Crystal record: ZrNiCu (P-62m)

ZrNiCu was modelled from ZrNiAl (P-62m) by replacing Al by Cu.

We optimised the atoms and lattice with plane-wave PBE in VASP, keeping the symmetry. For comparison we relaxed it with the machine-learned potential SevenNet-0 and r2SCAN (VASP).

Computing times, on virtual CPUs of a shared server
Method | k-points | One run
PBE (VASP) | 5×5×9 | 2.2 min on 1 CPU
r2SCAN (VASP) | 5×5×9 | 2.8 min on 4 CPUs
SevenNet-0 | n/a | under 1 s on 1 CPU
One run is the wall time to compute the 9-atom cell from scratch, at fixed geometry with those k-points, plus any analysis of its bands, orbitals and charges, which differs between methods.

The density of states is a broadened average over interpolated bands, and can be 20% or more from the value at the Fermi level itself. The properties listed below are for a state with no moment on Ni.

data_ZrNiCu
_symmetry_space_group_name_H-M 'P-62m'
_symmetry_Int_Tables_number 189
_cell_length_a 6.763
_cell_length_b 6.763
_cell_length_c 3.437
_cell_angle_alpha 90
_cell_angle_beta 90
_cell_angle_gamma 120
loop_
_atom_site_label
_atom_site_fract_x
_atom_site_fract_y
_atom_site_fract_z
Cu1 0 0.2569 0
Ni1 0 0 0.5
Ni2 0.3333 0.6667 0
Zr1 0 0.6004 0.5

At 0 K, SevenNet-0 finds no imaginary vibration in a supercell of 72 atoms.

Formation energy (eV/atom): PBE gives −0.329, SevenNet-0 gives −0.346
Volume per atom (Å³): PBE gives 15.13, SevenNet-0 gives 15.10, r2SCAN gives 14.78
Bulk modulus (GPa): SevenNet-0 gives 146
Density of states at E_F (states/eV per atom): PBE gives 0.75, r2SCAN gives 0.70

It has no band gap in PBE, and the states at the Fermi level are mainly Zr d and Ni d. The force field EAM has no result, as it relaxes the crystal to another structure.